Relaxed structures: Fe5RhPt2

In Fe5RhPt2, one Rh atom in 4 was replaced by Mn or Ru. All runs used one cell of 32 atoms, in which the atoms and the lattice relaxed.

Mn substituting for Rh in Fe5RhPt2 (I4/mmm), 1 in 4, spin-polarized, relaxed in PBEsol:
{"group": "I4/mmm", "cell": {"a": 7.422, "c": 14.73}, "sites": [["Fe", "4c", 0, 0.5, 0], ["Fe", "4e", 0, 0, 0.2471], ["Fe", "16n", 0, 0.2471, 0.3751], ["Fe", "16n", 0, 0.2534, 0.1258], ["Mn", "2a", 0, 0, 0], ["Pt", "8f", 0.25, 0.25, 0.25], ["Pt", "8h", 0.2475, 0.2475, 0], ["Rh", "2b", 0, 0, 0.5], ["Rh", "4d", 0, 0.5, 0.25]]}

Ru substituting for Rh in Fe5RhPt2 (I4/mmm), 1 in 4, spin-polarized, relaxed in PBEsol:
{"group": "I4/mmm", "cell": {"a": 7.45, "c": 14.59}, "sites": [["Fe", "4c", 0, 0.5, 0], ["Fe", "4e", 0, 0, 0.2513], ["Fe", "16n", 0, 0.2475, 0.1252], ["Fe", "16n", 0, 0.2511, 0.3754], ["Pt", "8f", 0.25, 0.25, 0.25], ["Pt", "8h", 0.2491, 0.2491, 0], ["Rh", "2b", 0, 0, 0.5], ["Rh", "4d", 0, 0.5, 0.25], ["Ru", "2a", 0, 0, 0]]}
